Crystal record: Sr8Bi3SbO2 (Amm2)

This crystal was modelled from Ca4Bi2O (I4mm) by replacing Ca by Sr, then replacing 25% of the Bi by Sb in an ordered pattern.

r2SCAN: meta-GGA DFT (VASP), gave the structure
HSE06: hybrid DFT (VASP), at the r2SCAN geometry
PBEsol: plane-wave DFT (VASP), relaxed for itself

Computing times, on virtual CPUs of a shared Intel Xeon server
Method | k-points | One run
r2SCAN (VASP) | 4×4×4 | not given
r2SCAN (GPAW) | 4×4×4 | 17 min on 8 CPUs
PBEsol (VASP) | 4×4×4 | not given
r2SCAN+D4 (VASP) | 4×4×4 | not given
MS-PBEl (VASP) | 4×4×4 | not given
M06-SX (VASP) | 2×2×2 | not given
HSE06 (VASP) | 2×2×2 | not given
One run is the wall time to compute the 14-atom cell from scratch, at fixed geometry with those k-points, plus any analysis of its bands, orbitals and charges, which differs between methods.

Spin-orbit coupling is left out of the properties listed below, though the crystal holds Bi and Sb.

The crystal is orthorhombic (Amm2). Its primitive cell in POSCAR format:
Sr8Bi3SbO2
1.0
-5.0079 5.0079 0
-5.008 -5.008 0
2.504 2.504 8.8354
O Sr Sb Bi
2 8 1 3
Direct
0 0.147 0.2939
0.5 0.645 0.29
0 0.9969 0.9937
0.5 0.4968 0.9937
0 0.3329 0.6659
0.5 0.8372 0.6745
0.7492 0.4079 0.3162
0.2508 0.9083 0.3162
0.7492 0.9083 0.3162
0.2508 0.4079 0.3162
0.5 0.0237 0.0473
0 0.5211 0.0422
0.5 0.2985 0.597
0 0.7984 0.5967

Property | Method and value
Band gap (eV) | r2SCAN gives 1.31, HSE06 gives 1.52, PBEsol gives 0.86
Formation energy (eV/atom) | r2SCAN gives −1.753, PBEsol gives −1.561
Volume per atom (Å³) | r2SCAN gives 31.66, PBEsol gives 30.72
Harmonic-mean electron mass (m_e) | r2SCAN gives 0.235, PBEsol gives 0.190

In r2SCAN the gap is indirect; the valence edge is mainly Bi p; the conduction edge is mainly Sr d. Local-orbital PBEsol+D3(BJ) in the program SIESTA disagrees on the harmonic-mean electron mass, giving 0.097 m_e.

At 0 K, the machine-learned potential MACE-MPA-0 finds it unstable, with imaginary vibration in a supercell of 56 atoms (down to 32i cm⁻¹).